Relaxed structures: Na2MoO4

One point defect at a time was put into Na2MoO4: Mo vacancy; O interstitial. The perfect cell has 28 atoms. Its lattice was held, and the atoms relaxed.

Na2MoO4 (Fddd), relaxed in HSE06:
{"group": "Fddd", "origin": 2, "cell": {"a": 6.444, "b": 10.502, "c": 12.708}, "sites": [["Mo", "8b", 0.125, 0.125, 0.625], ["Na", "16f", 0.125, 0.3057, 0.125], ["O", "32h", 0.0304, 0.2739, 0.9519]]}

A neutral Mo vacancy in Na2MoO4 (Fddd), 28-atom cell, relaxed in HSE06:
27
Lattice="-6.4438 0 0 0 -5.251 -6.3538 0 -5.251 6.3538" pbc="T T T"
O -2.41 -5.948 -5.182
O -5.848 -6.935 -4.219
Na -4.177 -4.332 -3.157
Na -1.477 -6.103 -3.111
O -2.073 -3.658 -2.341
O -3.809 -6.773 -2.244
O -5.271 -4.236 -1.067
O -2.408 -9.41 -1.014
O -0.758 -6.493 -0.962
O -4.311 -1.174 -0.875
Na -0.162 -8.705 -0.356
Na -3.097 -3.242 -0.212
Na -6.41 -2.136 -0.168
Mo -6.249 -5.306 -0.064
Mo -3.44 -10.418 0.003
Na -3.211 -7.189 0.097
O -4.575 -9.355 0.83
O -0.901 -4.288 0.848
O -5.208 -6.215 1.009
O -3.625 -3.523 2.041
O -2.707 -7.207 2.568
Na -1.849 -4.905 3.013
Mo -4.718 -2.637 3.082
O -1.605 -7.842 3.215
Na -5.064 -6.175 3.306
O -0.939 -6.888 4.023
O -5.595 -3.85 4.02

A neutral Mo vacancy in Na2MoO4 (Fddd), 28-atom cell, relaxed in PBEsol:
27
Lattice="-6.4107 0 0 0 -5.1887 -6.3413 0 -5.1887 6.3413" pbc="T T T"
O -2.349 -5.937 -5.212
O -5.832 -6.817 -4.215
Na -4.156 -4.271 -3.154
Na -1.468 -6.026 -3.108
O -1.578 -2.577 -3.14
O -2.037 -3.664 -2.315
O -3.766 -6.667 -2.245
O -5.242 -4.173 -1.083
O -2.393 -9.271 -1.036
O -0.808 -6.422 -0.95
O -4.301 -1.188 -0.901
Na -0.147 -8.59 -0.303
Na -3.081 -3.213 -0.205
Mo -6.229 -5.235 -0.062
Na -0.006 -2.075 -0.148
Mo -3.412 -10.31 -0.013
Na -3.169 -7.09 0.069
O -4.549 -9.257 0.851
O -0.898 -4.197 0.879
O -5.177 -6.177 0.998
O -3.626 -3.524 2.029
O -2.714 -7.144 2.553
Na -1.821 -4.814 3.022
Mo -4.704 -2.602 3.08
Na -5.022 -6.091 3.282
O -0.926 -6.779 4.023
O -5.598 -3.805 4.041

A neutral Mo vacancy in Na2MoO4 (Fddd), 28-atom cell, relaxed in r2SCAN:
27
Lattice="-6.3897 0 0 0 -5.1667 -6.3299 0 -5.1667 6.3299" pbc="T T T"
O -2.286 -5.948 -5.256
O -5.823 -6.786 -4.199
Na -1.486 -6.006 -3.114
Na -4.159 -4.23 -3.134
O -2.029 -3.651 -2.321
O -3.761 -6.63 -2.241
O -2.391 -9.221 -1.054
O -5.221 -4.146 -1.066
O -0.818 -6.39 -0.96
O -4.286 -1.192 -0.905
Na -0.143 -8.549 -0.265
Na -3.062 -3.211 -0.19
Mo -6.219 -5.211 -0.063
Na -0.033 -2.038 -0.133
Mo -3.382 -10.281 -0.026
Na -3.153 -7.052 0.066
O -4.506 -9.24 0.867
O -0.907 -4.171 0.876
O -5.181 -6.175 0.991
O -3.633 -3.527 2.04
O -2.702 -7.1 2.537
Na -1.786 -4.772 3.024
Mo -4.703 -2.595 3.087
O -1.566 -7.729 3.184
Na -4.985 -6.064 3.268
O -0.908 -6.749 4.006
O -5.602 -3.791 4.052

A neutral O interstitial in Na2MoO4 (Fddd), 28-atom cell, relaxed in HSE06:
29
Lattice="-6.4438 0 0 0 -5.251 -6.3538 0 -5.251 6.3538" pbc="T T T"
O -2.124 -5.972 -5.261
O -5.761 -6.746 -4.1
Na -5.077 -4.486 -3.395
Mo -4.753 -7.811 -3.121
Mo -1.61 -2.656 -3.067
Na -1.718 -6.16 -3.024
O -3.865 -6.793 -1.997
O -2.116 -3.963 -2.005
O -2.28 -9.382 -1.059
O -0.48 -6.537 -1.146
O -5.533 -4.053 -1.124
O -4.086 -1.212 -0.894
Na -0.083 -8.706 -0.195
Mo -6.377 -5.225 -0.12
Na -3.327 -3.488 -0.079
Mo -3.216 -10.45 -0.024
Na -6.431 -1.759 0.013
Na -3.346 -7.149 0.234
O -4.373 -9.413 0.8
O -1.663 -5.093 0.812
O -0.908 -3.842 0.927
O -5.235 -5.902 0.976
O -0.544 -8.575 2.072
O -3.585 -3.366 2.224
O -3.021 -7.206 2.529
Na -1.536 -4.478 3.163
Na -4.946 -6.056 3.322
O -5.71 -3.83 4.009
O -0.743 -6.636 4.16

A neutral O interstitial in Na2MoO4 (Fddd), 28-atom cell, relaxed in PBEsol:
29
Lattice="-6.4107 0 0 0 -5.1887 -6.3413 0 -5.1887 6.3413" pbc="T T T"
O -2.056 -5.867 -5.297
O -5.785 -6.696 -4.106
Na -4.971 -4.412 -3.347
Mo -4.731 -7.7 -3.092
Na -1.687 -6.125 -3.064
Mo -1.612 -2.651 -3.023
O -3.871 -6.6 -1.998
O -2.033 -3.982 -1.928
O -0.438 -6.481 -1.192
O -2.311 -9.153 -1.077
O -5.531 -3.91 -1.117
O -4.022 -1.239 -0.96
Na -0.096 -8.619 -0.166
Mo -3.199 -10.316 -0.069
Mo -6.359 -5.145 -0.142
Na -3.317 -3.466 -0.056
Na -6.384 -1.731 -0.012
Na -3.313 -7.058 0.21
O -4.41 -9.355 0.788
O -1.666 -5.126 0.856
O -0.981 -3.807 0.918
O -5.175 -5.788 0.956
O -0.486 -8.456 2.112
O -3.517 -3.286 2.242
O -3.08 -7.271 2.523
Na -1.507 -4.391 3.173
Na -4.951 -6.025 3.288
O -5.65 -3.82 4.043
O -0.821 -6.489 4.177

A neutral O interstitial in Na2MoO4 (Fddd), 28-atom cell, relaxed in r2SCAN:
29
Lattice="-6.3897 0 0 0 -5.1667 -6.3299 0 -5.1667 6.3299" pbc="T T T"
O -2.012 -5.78 -5.305
O -5.788 -6.666 -4.073
Na -4.911 -4.36 -3.35
Mo -4.713 -7.656 -3.071
Na -1.672 -6.138 -3.07
Mo -1.618 -2.644 -3.003
O -3.876 -6.541 -1.976
O -2.018 -4.004 -1.938
O -0.435 -6.479 -1.168
O -2.34 -9.08 -1.105
O -5.531 -3.889 -1.138
O -3.979 -1.275 -0.968
Na -0.118 -8.621 -0.161
Mo -6.336 -5.123 -0.148
Na -3.306 -3.499 -0.051
Na -6.359 -1.714 0.01
Na -3.282 -7.016 0.208
O -4.426 -9.353 0.754
O -1.657 -5.118 0.885
O -0.994 -3.781 0.897
O -5.132 -5.718 0.952
O -0.444 -8.35 2.131
O -3.477 -3.209 2.24
O -3.096 -7.296 2.514
Na -1.493 -4.351 3.156
Na -4.967 -6.051 3.282
O -5.608 -3.828 4.032
O -0.882 -6.449 4.213
Mo -3.186 -5.107 6.232
